Relaxed structures: Pt2P3N

A uniaxial stress strained Pt2P3N along [010]. Positive strain is tensile. The atoms and the rest of the lattice relaxed, so that the only stress is the imposed one.

Pt2P3N (P21), relaxed in r2SCAN:
{"group": "P2_1", "cell": {"a": 5.525, "b": 5.536, "c": 5.57, "beta": 90.44}, "sites": [["N", "2a", 0.0952, 0.908, 0.1606], ["P", "2a", 0.082, 0.5857, 0.6677], ["P", "2a", 0.3899, 0.3919, 0.1374], ["P", "2a", 0.3925, 0.111, 0.6378], ["Pt", "2a", 0.0002, 0.0018, 0.748], ["Pt", "2a", 0.4979, 0.5015, 0.7505]]}

Pt2P3N (P21), -1.5% uniaxial strain along [010], relaxed in r2SCAN:
{"group": "P2_1", "cell": {"a": 5.544, "b": 5.454, "c": 5.587, "beta": 90.45}, "sites": [["N", "2a", 0.094, 0.4059, 0.6617], ["P", "2a", 0.0825, 0.086, 0.1675], ["P", "2a", 0.389, 0.8942, 0.6362], ["P", "2a", 0.3911, 0.6092, 0.1367], ["Pt", "2a", 0.0004, 0.0031, 0.7521], ["Pt", "2a", 0.4976, 0.0016, 0.25]]}

Pt2P3N (P21), -1.5% uniaxial strain along [010], relaxed in PBEsol:
{"group": "P2_1", "cell": {"a": 5.513, "b": 5.424, "c": 5.547, "beta": 91.02}, "sites": [["N", "2a", 0.0949, 0.4049, 0.6588], ["P", "2a", 0.0846, 0.0875, 0.1662], ["P", "2a", 0.3871, 0.8932, 0.6346], ["P", "2a", 0.3894, 0.6093, 0.1357], ["Pt", "2a", 0, 0.0046, 0.7481], ["Pt", "2a", 0.4985, 0.5005, 0.7492]]}

Pt2P3N (P21), -3% uniaxial strain along [010], relaxed in r2SCAN:
{"group": "P2_1", "cell": {"a": 5.567, "b": 5.371, "c": 5.603, "beta": 90.48}, "sites": [["N", "2a", 0.0929, 0.4045, 0.6621], ["P", "2a", 0.083, 0.0857, 0.1672], ["P", "2a", 0.3877, 0.8968, 0.6351], ["P", "2a", 0.3897, 0.607, 0.1357], ["Pt", "2a", 0.0008, 0.004, 0.7522], ["Pt", "2a", 0.497, 0.0019, 0.2497]]}

Pt2P3N (P21), -3% uniaxial strain along [010], relaxed in PBEsol:
{"group": "P2_1", "cell": {"a": 5.534, "b": 5.341, "c": 5.562, "beta": 91.07}, "sites": [["N", "2a", 0.094, 0.4041, 0.6589], ["P", "2a", 0.0852, 0.087, 0.1659], ["P", "2a", 0.3857, 0.8959, 0.6334], ["P", "2a", 0.3879, 0.6069, 0.1346], ["Pt", "2a", 0.0003, 0.0054, 0.7481], ["Pt", "2a", 0.4989, 0.5007, 0.7495]]}

Pt2P3N (P21), -4.5% uniaxial strain along [010], relaxed in r2SCAN:
{"group": "P2_1", "cell": {"a": 5.595, "b": 5.288, "c": 5.616, "beta": 90.49}, "sites": [["N", "2a", 0.0914, 0.4038, 0.6615], ["P", "2a", 0.0834, 0.0848, 0.1668], ["P", "2a", 0.386, 0.8998, 0.6341], ["P", "2a", 0.3884, 0.6047, 0.1348], ["Pt", "2a", 0.0008, 0.0043, 0.7522], ["Pt", "2a", 0.496, 0.0025, 0.2494]]}

Pt2P3N (P21), -4.5% uniaxial strain along [010], relaxed in PBEsol:
{"group": "P2_1", "cell": {"a": 5.561, "b": 5.259, "c": 5.577, "beta": 91.12}, "sites": [["N", "2a", 0.0929, 0.4038, 0.6582], ["P", "2a", 0.0858, 0.086, 0.1655], ["P", "2a", 0.384, 0.8991, 0.6323], ["P", "2a", 0.3865, 0.6043, 0.1334], ["Pt", "2a", 0.0004, 0.0057, 0.7479], ["Pt", "2a", 0.4997, 0.5012, 0.7497]]}

Pt2P3N (P21), -4.5% uniaxial strain along [010], other dimensions held, relaxed in r2SCAN:
{"group": "P2_1", "cell": {"a": 5.526, "b": 5.288, "c": 5.57, "beta": 90.44}, "sites": [["N", "2a", 0.0936, 0.4046, 0.6597], ["P", "2a", 0.0842, 0.0856, 0.1664], ["P", "2a", 0.3868, 0.898, 0.634], ["P", "2a", 0.3891, 0.6056, 0.1349], ["Pt", "2a", 0.0006, 0.0046, 0.7507], ["Pt", "2a", 0.4984, 0.0016, 0.2499]]}

Pt2P3N (P21), -4.5% uniaxial strain along [010], other dimensions held, relaxed in PBEsol:
{"group": "P2_1", "cell": {"a": 5.493, "b": 5.259, "c": 5.53, "beta": 90.97}, "sites": [["N", "2a", 0.0947, 0.4043, 0.6568], ["P", "2a", 0.0865, 0.0868, 0.165], ["P", "2a", 0.385, 0.8972, 0.6323], ["P", "2a", 0.3873, 0.6053, 0.1338], ["Pt", "2a", 0.0001, 0.0061, 0.7467], ["Pt", "2a", 0.4976, 0.5004, 0.7493]]}
